Relaxed structures: Pd2AuSn

In Pd2AuSn, one Sn atom in 8 was replaced by Ga or Cd. All runs used one cell of 32 atoms, in which the atoms and the lattice relaxed.

Pd2AuSn (P4/mmm), relaxed in r2SCAN:
{"group": "P4/mmm", "cell": {"a": 4.188, "c": 3.838}, "sites": [["Au", "1a", 0, 0, 0], ["Pd", "2e", 0, 0.5, 0.5], ["Sn", "1c", 0.5, 0.5, 0]]}

Pd2AuSn (P4/mmm), relaxed in PBEsol:
{"group": "P4/mmm", "cell": {"a": 4.149, "c": 3.823}, "sites": [["Au", "1a", 0, 0, 0], ["Pd", "2e", 0, 0.5, 0.5], ["Sn", "1c", 0.5, 0.5, 0]]}

Pd2AuSn (P4/mmm), relaxed in HSE06:
{"group": "P4/mmm", "cell": {"a": 4.288, "c": 3.655}, "sites": [["Au", "1a", 0, 0, 0], ["Pd", "2e", 0, 0.5, 0.5], ["Sn", "1c", 0.5, 0.5, 0]]}

Ga substituting for Sn in Pd2AuSn (P4/mmm), 1 in 8, relaxed in r2SCAN:
{"group": "I4/mmm", "cell": {"a": 8.308, "c": 15.425}, "sites": [["Au", "8f", 0.25, 0.25, 0.25], ["Au", "8h", 0.2485, 0.2485, 0.5], ["Ga", "2b", 0, 0, 0.5], ["Pd", "16n", 0, 0.2448, 0.3775], ["Pd", "16n", 0, 0.2513, 0.125], ["Sn", "2a", 0, 0, 0], ["Sn", "4c", 0, 0.5, 0], ["Sn", "4d", 0, 0.5, 0.25], ["Sn", "4e", 0, 0, 0.2504]]}

Ga substituting for Sn in Pd2AuSn (P4/mmm), 1 in 8, relaxed in PBEsol:
{"group": "I4/mmm", "cell": {"a": 8.242, "c": 15.329}, "sites": [["Au", "8f", 0.25, 0.25, 0.25], ["Au", "8h", 0.2479, 0.2479, 0.5], ["Ga", "2b", 0, 0, 0.5], ["Pd", "16n", 0, 0.2452, 0.3771], ["Pd", "16n", 0, 0.2511, 0.1247], ["Sn", "2a", 0, 0, 0], ["Sn", "4c", 0, 0.5, 0], ["Sn", "4d", 0, 0.5, 0.25], ["Sn", "4e", 0, 0, 0.2501]]}

Ga substituting for Sn in Pd2AuSn (P4/mmm), 1 in 8, relaxed in HSE06 (doubtful: it relaxed to a cell whose proportions differ from the given one's by over 8%):
{"group": "I4/mmm", "cell": {"a": 8.555, "c": 14.545}, "sites": [["Au", "8f", 0.25, 0.25, 0.25], ["Au", "8h", 0.247, 0.247, 0], ["Ga", "2b", 0, 0, 0.5], ["Pd", "16n", 0, 0.2423, 0.3793], ["Pd", "16n", 0, 0.2537, 0.1265], ["Sn", "2a", 0, 0, 0], ["Sn", "4c", 0, 0.5, 0], ["Sn", "4d", 0, 0.5, 0.25], ["Sn", "4e", 0, 0, 0.25]]}

Cd substituting for Sn in Pd2AuSn (P4/mmm), 1 in 8, relaxed in r2SCAN:
{"group": "I4/mmm", "cell": {"a": 8.321, "c": 15.494}, "sites": [["Au", "8f", 0.25, 0.25, 0.25], ["Au", "8h", 0.246, 0.246, 0.5], ["Cd", "2b", 0, 0, 0.5], ["Pd", "16n", 0, 0.2464, 0.1243], ["Pd", "16n", 0, 0.2554, 0.3739], ["Sn", "2a", 0, 0, 0], ["Sn", "4c", 0, 0.5, 0], ["Sn", "4d", 0, 0.5, 0.25], ["Sn", "4e", 0, 0, 0.2538]]}

Cd substituting for Sn in Pd2AuSn (P4/mmm), 1 in 8, relaxed in PBEsol:
{"group": "I4/mmm", "cell": {"a": 8.25, "c": 15.401}, "sites": [["Au", "8f", 0.25, 0.25, 0.25], ["Au", "8h", 0.2464, 0.2464, 0.5], ["Cd", "2b", 0, 0, 0.5], ["Pd", "16n", 0, 0.2471, 0.1244], ["Pd", "16n", 0, 0.2544, 0.3741], ["Sn", "2a", 0, 0, 0], ["Sn", "4c", 0, 0.5, 0], ["Sn", "4d", 0, 0.5, 0.25], ["Sn", "4e", 0, 0, 0.2533]]}

Cd substituting for Sn in Pd2AuSn (P4/mmm), 1 in 8, relaxed in HSE06:
{"group": "I4/mmm", "cell": {"a": 8.464, "c": 14.963}, "sites": [["Au", "8f", 0.25, 0.25, 0.25], ["Au", "8h", 0.2463, 0.2463, 0.5], ["Cd", "2b", 0, 0, 0.5], ["Pd", "16n", 0, 0.2461, 0.1243], ["Pd", "16n", 0, 0.2567, 0.3735], ["Sn", "2a", 0, 0, 0], ["Sn", "4c", 0, 0.5, 0], ["Sn", "4d", 0, 0.5, 0.25], ["Sn", "4e", 0, 0, 0.2543]]}
